Relaxed structures: RhMn3Te8

Sheets with different numbers of (0001) layers were taken from layered RhMn3Te8, stacked as in the bulk. Each sheet stands free in vacuum, and its atoms and in-plane lattice relaxed.

RhMn3Te8 (R-3m), spin-polarized, relaxed in rVV10:
{"group": "R-3m", "cell": {"a": 7.724, "c": 18.901}, "sites": [["Mn", "9d", 0, 0.5, 0.5], ["Rh", "3b", 0, 0, 0.5], ["Te", "6c", 0, 0, 0.248], ["Te", "18h", 0.0001, 0.5, 0.2478]]}

A sheet of RhMn3Te8 (R-3m), 1 layer, spin-polarized, relaxed in r2SCAN+rVV10:
12
Lattice="7.5425 0 0 -3.7713 6.532 0 0 0 16.0751" pbc="T T F"
Te 0 2.203 6.479
Te 3.771 2.177 6.471
Te -1.863 5.43 6.479
Te 1.863 5.43 6.479
Mn 1.886 1.089 8.038
Mn 5.657 1.089 8.038
Rh 0 4.355 8.038
Mn 3.771 4.355 8.038
Te 0 0 9.604
Te -1.863 3.279 9.596
Te 1.863 3.279 9.596
Te 0 6.506 9.596

A sheet of RhMn3Te8 (R-3m), 1 layer, spin-polarized, relaxed in rVV10:
12
Lattice="7.5588 0 0 -3.7794 6.5461 0 0 0 16.0751" pbc="T T F"
Te 0 2.173 6.451
Te 3.779 2.182 6.461
Te -1.898 5.46 6.451
Te 1.898 5.46 6.451
Mn 1.89 1.091 8.038
Mn 5.669 1.091 8.038
Rh 0 4.364 8.038
Mn 3.779 4.364 8.038
Te 0 0 9.614
Te 3.779 0.009 9.625
Te 1.898 3.268 9.625
Te 5.661 3.268 9.625

A sheet of RhMn3Te8 (R-3m), 2 layers, spin-polarized, relaxed in r2SCAN+rVV10:
24
Lattice="7.5868 0 0 -3.7934 6.5704 0 0 0 22.3762" pbc="T T F"
Te 3.793 2.19 6.439
Te 0 2.231 6.453
Te -1.862 5.455 6.453
Te 1.862 5.455 6.453
Mn 1.893 1.093 7.997
Mn 5.694 1.093 7.997
Rh 0 4.38 8.033
Mn 3.793 4.385 7.997
Te -1.88 3.295 9.543
Te 1.88 3.295 9.543
Te 0 6.551 9.543
Te 0 0 9.556
Te 1.88 1.085 12.833
Te 5.707 1.085 12.833
Te 0 4.38 12.82
Te 3.793 4.399 12.833
Rh 0 0 14.344
Mn -1.893 3.287 14.379
Mn 1.893 3.287 14.379
Mn 0 6.566 14.379
Te 0 2.15 15.924
Te 3.793 2.19 15.937
Te -1.932 5.496 15.924
Te 1.932 5.496 15.924

A sheet of RhMn3Te8 (R-3m), 2 layers, spin-polarized, relaxed in rVV10:
24
Lattice="7.6169 0 0 -3.8084 6.5964 0 0 0 22.3762" pbc="T T F"
Te 0 2.201 6.386
Te 3.808 2.199 6.387
Te -1.902 5.496 6.386
Te 1.902 5.496 6.386
Mn 1.902 1.098 7.964
Mn 5.714 1.098 7.964
Rh 0 4.398 7.984
Mn 3.808 4.4 7.964
Te 0 0 9.527
Te 3.808 0.008 9.533
Te 1.911 3.294 9.533
Te 5.706 3.294 9.533
Te 1.911 1.103 12.844
Te 5.706 1.103 12.844
Te 0 4.398 12.85
Te 3.808 4.39 12.844
Rh 0 0 14.393
Mn -1.902 3.299 14.412
Mn 1.902 3.299 14.412
Mn 0 6.594 14.412
Te 0 2.196 15.99
Te 3.808 2.199 15.989
Te -1.906 5.498 15.99
Te 1.906 5.498 15.99
